Relaxed structures: Ga8Te3Se5

One point defect at a time was put into Ga8Te3Se5: Se-on-Te antisite (site 2 of 3); Te interstitial; Cu interstitial. The perfect cell has 32 atoms. Its lattice was held, and the atoms relaxed.

A neutral Se-on-Te antisite (site 2 of 3) in Ga8Te3Se5 (Pm), 32-atom cell, relaxed in r2SCAN+D3(BJ):
32
Lattice="6.7114 3.8843 0.0015 -6.7114 3.8843 -0.0015 0.0035 3.8843 16.4281" pbc="T T T"
Ga 0.067 3.884 1.047
Ga 0.012 7.769 1.031
Ga 3.342 5.787 1.065
Ga -3.37 5.866 1.063
Se 2.25 3.884 2.177
Te -1.094 1.94 2.376
Te -4.476 3.884 2.392
Te -1.094 5.829 2.376
Te -2.241 3.884 5.832
Te -2.252 7.769 5.814
Se -5.604 5.827 6.027
Se 1.107 5.826 6.029
Ga 2.175 3.884 7.145
Ga -1.077 5.834 7.15
Ga 2.175 7.769 7.145
Ga 5.635 5.819 7.151
Ga 2.212 3.884 9.58
Ga -1.119 5.83 9.578
Ga 5.592 5.822 9.579
Ga 2.212 7.769 9.58
Se -2.25 3.884 10.655
Se -5.601 5.826 10.69
Se 1.11 5.826 10.692
Se -2.253 7.769 10.664
Se 2.258 7.769 13.937
Se -1.109 5.831 13.956
Se -4.452 7.769 13.957
Se -1.109 9.706 13.956
Ga 0.015 3.884 15.038
Ga 0.027 7.769 15.046
Ga -3.347 5.82 15.058
Ga 3.364 5.833 15.06

A neutral Se-on-Te antisite (site 2 of 3) in Ga8Te3Se5 (Pm), 32-atom cell, relaxed in rVV10:
32
Lattice="6.8788 3.9827 0.0008 -6.8788 3.9827 -0.0008 0.0018 3.9827 16.288" pbc="T T T"
Ga 0.072 3.983 1.07
Ga 3.426 5.935 1.096
Ga -3.453 6.013 1.095
Ga 0.013 7.965 1.051
Se 2.306 3.983 2.231
Te -1.115 1.989 2.418
Te -4.593 3.983 2.441
Te -1.115 5.976 2.418
Te -2.296 3.983 5.724
Te -2.313 7.965 5.698
Se -5.747 5.974 5.902
Se 1.132 5.974 5.903
Ga 2.224 3.983 7.046
Ga 2.225 7.965 7.047
Ga -1.103 5.985 7.055
Ga 5.776 5.963 7.055
Ga 2.265 3.983 9.534
Ga -1.146 5.98 9.533
Ga 5.733 5.968 9.534
Ga 2.264 7.965 9.534
Se -2.306 3.983 10.63
Se -2.312 7.965 10.642
Se -5.74 5.974 10.672
Se 1.138 5.974 10.672
Se -1.14 5.979 13.77
Se -4.564 7.965 13.773
Se 2.315 7.965 13.751
Se -1.14 9.951 13.77
Ga 0.013 3.983 14.869
Ga -3.433 5.967 14.897
Ga 3.446 5.981 14.898
Ga 0.027 7.965 14.878

A neutral Te interstitial in Ga8Te3Se5 (Pm), 32-atom cell, relaxed in r2SCAN+D3(BJ):
33
Lattice="6.7114 3.8843 0.0015 -6.7114 3.8843 -0.0015 0.0035 3.8843 16.4281" pbc="T T T"
Ga -3.281 5.963 0.718
Ga 3.429 5.559 0.768
Ga -0.261 7.698 0.761
Ga -0.023 3.82 0.887
Te -4.507 3.82 1.576
Te -1.179 5.752 2.227
Te -1.144 1.883 2.256
Te 2.214 3.792 2.25
Te 1.663 6.798 4.133
Te -2.103 3.942 5.987
Te -2.11 7.818 5.956
Se -5.472 5.876 6.223
Se 1.221 5.84 6.669
Ga 5.753 5.875 7.325
Ga 2.396 3.796 7.406
Ga -1.109 5.877 7.42
Ga 2.38 7.912 7.407
Ga 2.347 3.877 9.807
Ga 5.677 5.846 9.75
Ga -1.077 5.87 9.82
Ga 2.34 7.844 9.815
Se 1.21 5.851 10.8
Se -2.138 3.89 10.883
Se -5.534 5.863 10.893
Se -2.151 7.822 10.903
Se -1.11 5.803 13.703
Se 2.184 7.694 13.694
Se -1.122 9.611 13.71
Se -4.513 7.665 13.852
Ga -0.118 3.818 14.795
Ga -3.33 5.67 14.794
Ga 3.345 5.782 14.767
Ga -0.011 7.708 14.882

A neutral Te interstitial in Ga8Te3Se5 (Pm), 32-atom cell, relaxed in rVV10:
33
Lattice="6.8788 3.9827 0.0008 -6.8788 3.9827 -0.0008 0.0018 3.9827 16.288" pbc="T T T"
Ga -3.314 6.189 0.745
Ga 3.539 5.734 0.81
Ga -0.23 7.918 0.796
Ga 0.002 3.944 0.943
Te -4.572 3.977 1.577
Te -1.142 1.953 2.322
Te 2.292 3.925 2.327
Te -1.176 5.929 2.296
Te 1.674 6.924 4.137
Te -2.195 4.015 5.824
Te -2.184 7.991 5.801
Se -5.628 5.989 6.058
Se 1.224 5.947 6.668
Ga 5.875 6.003 7.18
Ga 2.445 3.825 7.29
Ga -1.199 5.989 7.305
Ga 2.431 8.11 7.323
Ga 2.391 3.95 9.736
Ga 5.797 5.981 9.657
Ga -1.137 6.005 9.753
Ga 2.376 8.033 9.776
Se 1.217 5.975 10.741
Se -2.205 3.965 10.838
Se -5.706 6.003 10.847
Se -2.221 8.016 10.851
Se -1.12 5.968 13.544
Se 2.248 7.905 13.529
Se -1.132 9.866 13.548
Se -4.61 7.87 13.686
Ga -0.105 3.926 14.645
Ga -3.397 5.826 14.648
Ga 3.441 5.941 14.614
Ga 0.005 7.921 14.749

A neutral Cu interstitial in Ga8Te3Se5 (Pm), 32-atom cell, relaxed in r2SCAN+D3(BJ):
33
Lattice="6.7114 3.8843 0.0015 -6.7114 3.8843 -0.0015 0.0035 3.8843 16.4281" pbc="T T T"
Ga 0.064 3.756 1.029
Ga 0.064 7.836 1.029
Ga -3.455 5.796 1.06
Ga 3.359 5.796 1.075
Te -1.092 5.796 2.209
Te -1.118 1.912 2.45
Te -4.468 3.845 2.463
Te 2.244 3.863 2.465
Cu -0.943 5.796 4.696
Te -2.266 3.825 5.872
Te -2.266 7.768 5.872
Se -5.614 5.796 5.996
Se 1.086 5.796 6.099
Ga 2.134 3.793 7.204
Ga 5.688 5.796 7.229
Ga 2.134 7.799 7.204
Ga -1.126 5.796 7.312
Ga 2.199 3.839 9.654
Ga -1.141 5.796 9.74
Ga 5.599 5.796 9.666
Ga 2.199 7.753 9.654
Se 4.441 7.716 10.743
Se -2.27 7.76 10.741
Se 1.119 5.796 10.752
Se 1.101 9.68 10.79
Se -1.124 5.796 13.928
Se -4.453 7.738 13.939
Se 2.258 7.738 13.941
Se -1.117 9.68 14.006
Ga 0.023 3.881 15.028
Ga 0.023 7.711 15.028
Ga -3.348 5.796 15.059
Ga 3.339 5.796 15.056

A neutral Cu interstitial in Ga8Te3Se5 (Pm), 32-atom cell, relaxed in rVV10:
33
Lattice="6.8788 3.9827 0.0008 -6.8788 3.9827 -0.0008 0.0018 3.9827 16.288" pbc="T T T"
Ga 0.076 3.831 1.016
Ga 0.076 8.055 1.016
Ga -3.568 5.943 1.059
Ga 3.439 5.943 1.091
Te -1.12 5.943 2.146
Te -1.143 1.96 2.476
Te -4.586 3.942 2.499
Te 2.293 3.961 2.5
Cu -0.959 5.943 4.654
Te -2.327 3.91 5.78
Te -2.327 7.976 5.78
Se -5.758 5.943 5.887
Se 1.131 5.943 6.019
Ga 2.188 3.878 7.135
Ga 2.188 8.008 7.135
Ga 5.834 5.943 7.157
Ga -1.158 5.943 7.263
Ga 2.252 3.932 9.634
Ga 5.744 5.943 9.641
Ga 2.252 7.954 9.634
Ga -1.167 5.943 9.742
Se 4.551 7.908 10.741
Se -2.328 7.96 10.74
Se 1.153 5.943 10.754
Se 1.128 9.926 10.798
Se -1.162 5.943 13.717
Se -4.563 7.93 13.727
Se 2.316 7.938 13.728
Se -1.152 9.926 13.811
Ga 0.025 3.985 14.83
Ga 0.025 7.901 14.83
Ga -3.436 5.943 14.884
Ga 3.41 5.943 14.869
